Relaxed structures: NbSeTe

The Se and Te atoms of NbSeTe were arranged in different patterns on the sites that they share. All patterns used one cell of 12 atoms with 8 of these sites, and the atoms and the lattice relaxed.

NbSeTe (P-6m2), P-6m2 order with 35% unlike pairs, relaxed in PBE+D3(BJ) (GPAW):
{"group": "P-6m2", "cell": {"a": 3.496, "c": 26.209}, "sites": [["Nb", "1e", "2/3", "1/3", 0], ["Nb", "1f", "2/3", "1/3", 0.5], ["Nb", "2g", 0, 0, 0.2508], ["Se", "2g", 0, 0, 0.0629], ["Se", "2i", "2/3", "1/3", 0.3126], ["Te", "2g", 0, 0, 0.4272], ["Te", "2i", "2/3", "1/3", 0.1775]]}

NbSeTe (P3m1), relaxed in PBE+D3(BJ) (GPAW):
{"group": "P3m1", "cell": {"a": 3.5, "c": 26.193}, "sites": [["Nb", "1a", 0, 0, 0.2524], ["Nb", "1a", 0, 0, 0.7528], ["Nb", "1b", "1/3", "2/3", 0.0022], ["Nb", "1b", "1/3", "2/3", 0.5036], ["Se", "1a", 0, 0, 0.4409], ["Se", "1a", 0, 0, 0.5667], ["Se", "1a", 0, 0, 0.9407], ["Se", "1b", "1/3", "2/3", 0.1909], ["Te", "1a", 0, 0, 0.0756], ["Te", "1b", "1/3", "2/3", 0.3258], ["Te", "1b", "1/3", "2/3", 0.6804], ["Te", "1b", "1/3", "2/3", 0.8258]]}

NbSeTe (P-6m2), P-6m2 order with 30% unlike pairs, relaxed in PBE+D3(BJ) (GPAW):
{"group": "P-6m2", "cell": {"a": 3.486, "c": 13.107}, "sites": [["Nb", "1a", 0, 0, 0], ["Nb", "1f", "2/3", "1/3", 0.5], ["Se", "2i", "2/3", "1/3", 0.1261], ["Te", "2g", 0, 0, 0.3542]]}
